Relaxed structures: LiMnF3

One point defect at a time was put into LiMnF3: F interstitial; Cu interstitial. The perfect cell has 30 atoms. Its lattice was held, and the atoms relaxed.

A neutral F interstitial in LiMnF3 (P6322), 30-atom cell, spin-polarized, not the ground state, relaxed in PBE (Quantum ESPRESSO):
31
Lattice="-5.179 0 -4.845 2.5895 4.4851 -4.845 2.5895 -4.4851 -4.845" pbc="T T T"
Li -0.034 0.218 -13.109
F -1.15 1.627 -12.24
F -0.751 -1.298 -12.044
F 0.95 1.11 -11.537
Li 0.028 -0.226 -10.709
F -1.752 3.069 -9.725
F -1.778 -3.078 -9.574
F 0.892 -1.414 -9.564
F -1.52 0.033 -9.627
F 3.35 0.129 -9.562
F 0.788 1.582 -9.175
Mn -2.437 1.578 -8.372
Mn 2.491 1.585 -8.38
Li 0.087 -0.029 -8.339
Mn -0.026 -3.117 -8.214
F -0.431 3.867 -7.587
F -0.656 -1.25 -7.228
F -3.442 0.052 -7.205
F 1.86 -3.099 -7.134
F 1.697 0.045 -7.116
F 1.938 3.074 -7.15
F -0.804 1.366 -7.04
Mn -2.47 -1.544 -6.027
Mn 2.61 -1.477 -5.944
Li 0.015 0.013 -5.949
Mn 0.086 2.946 -5.927
F 0.817 -1.356 -4.778
F -1.537 0.011 -4.803
F 0.901 1.48 -4.717
Li 0.074 0.071 -3.552
Li 0.207 0.013 -1.133

A neutral Cu interstitial in LiMnF3 (P6322), 30-atom cell, spin-polarized, not the ground state, relaxed in PBE (Quantum ESPRESSO):
{"group": "R32", "cell": {"a": 8.97, "c": 14.535}, "sites": [["Cu", "3a", 0, 0, 0], ["F", "18f", 0.0831, 0.5307, 0.7599], ["F", "18f", 0.1001, 0.5366, 0.4156], ["F", "18f", 0.1058, 0.2264, 0.4138], ["Li", "9d", 0, 0.3446, 0], ["Li", "9e", 0, 0.328, 0.5], ["Mn", "3b", 0, 0, 0.5], ["Mn", "6c", 0, 0, 0.1767], ["Mn", "9d", 0, 0.6705, 0]]}
